Relaxed structures: CsRbAu2O4

In CsRbAu2O4, every Cs atom was replaced by K or Tl. Each began in the structure of CsRbAu2O4, and the atoms and the lattice relaxed within its symmetry.

TlRbAu2O4 (Amm2), held on the lattice of CsRbAu2O4, relaxed in PBEsol (VASP):
{"group": "Amm2", "cell": {"a": 6.047, "b": 4.97, "c": 12.243}, "sites": [["Au", "2a", 0, 0, 0.9983], ["Au", "2b", 0.5, 0, 0.001], ["O", "4c", 0.2466, 0, 0.1081], ["O", "4c", 0.2517, 0, 0.8908], ["Rb", "2b", 0.5, 0, 0.3021], ["Tl", "2a", 0, 0, 0.7009]]}
